Computed properties of CdGa2SnO6 (P-3m1)

The starting structure is that of InGaO3 (P6_3/mmc), with In replaced by equal parts of Cd and Sn in one ordered arrangement.

VASP relaxed the cell in PBE+D3(BJ), with PBE PAW potentials (O, Ga_d, Cd, Sn_d), a 520 eV cutoff, Gaussian smearing of 0.1 eV.

Computing times, on virtual CPUs of a shared server
Method | k-points | One run
PBE+D3(BJ) (VASP) | 12×12×3 | 4.8 min on 1 CPU
r2SCAN+D3(BJ) (VASP) | 12×12×3 | 6.1 min on 4 CPUs
One run is the wall time to compute the 10-atom cell from scratch, at fixed geometry with those k-points, plus any analysis of its bands, orbitals and charges, which differs between methods.

The crystal is trigonal (P-3m1). Its primitive cell in POSCAR format:
CdGa2SnO6
1.0
1.6269 2.8179 0
-3.2538 0 0
0 0 13.5755
O Ga Cd Sn
6 2 1 1
Direct
0.6667 0.3333 0.4276
0.3333 0.6667 0.9043
0.3333 0.6667 0.5724
0.6667 0.3333 0.0957
0 0 0.2692
0 0 0.7308
0.3333 0.6667 0.7718
0.6667 0.3333 0.2282
0 0 0
0 0 0.5

Cd has 6 O at 2.28 Å; Ga has 4 O at 1.80 to 1.96 Å; Sn has 6 O at 2.12 Å.

Property | PBE+D3(BJ)
Formation energy (eV/atom) | −1.568
Volume per atom (Å³) | 12.45

It has no band gap in PBE+D3(BJ).